Relaxed structures: VFe3

A uniaxial stress strained VFe3 along [111]. Positive strain is tensile. The atoms and the rest of the lattice relaxed, so that the only stress is the imposed one.

VFe3 (Pm-3m), spin-polarized, relaxed in r2SCAN-L (VASP) (doubtful):
{"group": "Pm-3m", "cell": {"a": 3.614}, "sites": [["Fe", "3c", 0, 0.5, 0.5], ["V", "1a", 0, 0, 0]]}

VFe3 (Pm-3m), -0.5% uniaxial strain along [111], spin-polarized, relaxed in r2SCAN (our DFT code) (doubtful):
{"group": "R-3m", "cell": {"a": 5.186, "c": 6.26}, "sites": [["Fe", "9e", 0, 0.5, 0], ["V", "3a", 0, 0, 0]]}

VFe3 (Pm-3m), -0.5% uniaxial strain along [111], spin-polarized, relaxed in PBEsol (our DFT code) (doubtful):
{"group": "R-3m", "cell": {"a": 4.959, "c": 6.036}, "sites": [["Fe", "9e", 0, 0.5, 0], ["V", "3a", 0, 0, 0]]}

VFe3 (Pm-3m), -0.5% uniaxial strain along [111], spin-polarized, relaxed in SCAN (VASP) (doubtful):
{"group": "R-3m", "cell": {"a": 5.141, "c": 6.234}, "sites": [["Fe", "9e", 0, 0.5, 0], ["V", "3a", 0, 0, 0]]}

VFe3 (Pm-3m), -0.5% uniaxial strain along [111], spin-polarized, relaxed in r2SCAN-L (VASP) (doubtful):
{"group": "R-3m", "cell": {"a": 5.13, "c": 6.228}, "sites": [["Fe", "9e", 0, 0.5, 0], ["V", "3a", 0, 0, 0]]}

VFe3 (Pm-3m), +0.5% uniaxial strain along [111], spin-polarized, relaxed in r2SCAN (our DFT code) (doubtful):
{"group": "R-3m", "cell": {"a": 5.103, "c": 6.323}, "sites": [["Fe", "9e", 0, 0.5, 0], ["V", "3a", 0, 0, 0]]}

VFe3 (Pm-3m), +0.5% uniaxial strain along [111], spin-polarized, relaxed in PBEsol (our DFT code) (doubtful):
{"group": "R-3m", "cell": {"a": 4.948, "c": 6.096}, "sites": [["Fe", "9e", 0, 0.5, 0], ["V", "3a", 0, 0, 0]]}

VFe3 (Pm-3m), +0.5% uniaxial strain along [111], spin-polarized, relaxed in SCAN (VASP) (doubtful):
{"group": "R-3m", "cell": {"a": 5.087, "c": 6.296}, "sites": [["Fe", "9e", 0, 0.5, 0], ["V", "3a", 0, 0, 0]]}

VFe3 (Pm-3m), +0.5% uniaxial strain along [111], spin-polarized, relaxed in r2SCAN-L (VASP) (doubtful):
{"group": "R-3m", "cell": {"a": 5.093, "c": 6.29}, "sites": [["Fe", "9e", 0, 0.5, 0], ["V", "3a", 0, 0, 0]]}

VFe3 (Pm-3m), +1% uniaxial strain along [111], spin-polarized, relaxed in r2SCAN (our DFT code) (doubtful):
{"group": "R-3m", "cell": {"a": 5.091, "c": 6.354}, "sites": [["Fe", "9e", 0, 0.5, 0], ["V", "3a", 0, 0, 0]]}

VFe3 (Pm-3m), +1% uniaxial strain along [111], spin-polarized, relaxed in PBEsol (our DFT code) (doubtful):
{"group": "R-3m", "cell": {"a": 4.942, "c": 6.127}, "sites": [["Fe", "9e", 0, 0.5, 0], ["V", "3a", 0, 0, 0]]}

VFe3 (Pm-3m), +1% uniaxial strain along [111], spin-polarized, relaxed in SCAN (VASP) (doubtful):
{"group": "R-3m", "cell": {"a": 5.073, "c": 6.328}, "sites": [["Fe", "9e", 0, 0.5, 0], ["V", "3a", 0, 0, 0]]}

VFe3 (Pm-3m), +1% uniaxial strain along [111], spin-polarized, relaxed in r2SCAN-L (VASP) (doubtful):
{"group": "R-3m", "cell": {"a": 5.079, "c": 6.322}, "sites": [["Fe", "9e", 0, 0.5, 0], ["V", "3a", 0, 0, 0]]}

VFe3 (Pm-3m), +1% uniaxial strain along [111], other dimensions held, spin-polarized, relaxed in r2SCAN (our DFT code) (doubtful):
{"group": "R-3m", "cell": {"a": 5.137, "c": 6.354}, "sites": [["Fe", "9e", 0, 0.5, 0], ["V", "3a", 0, 0, 0]]}

VFe3 (Pm-3m), +1% uniaxial strain along [111], other dimensions held, spin-polarized, relaxed in PBEsol (our DFT code) (doubtful):
{"group": "R-3m", "cell": {"a": 4.953, "c": 6.127}, "sites": [["Fe", "9e", 0, 0.5, 0], ["V", "3a", 0, 0, 0]]}

VFe3 (Pm-3m), +1% uniaxial strain along [111], other dimensions held, spin-polarized, relaxed in SCAN (VASP) (doubtful):
{"group": "R-3m", "cell": {"a": 5.115, "c": 6.328}, "sites": [["Fe", "9e", 0, 0.5, 0], ["V", "3a", 0, 0, 0]]}

VFe3 (Pm-3m), +1% uniaxial strain along [111], other dimensions held, spin-polarized, relaxed in r2SCAN-L (VASP) (doubtful):
{"group": "R-3m", "cell": {"a": 5.111, "c": 6.322}, "sites": [["Fe", "9e", 0, 0.5, 0], ["V", "3a", 0, 0, 0]]}
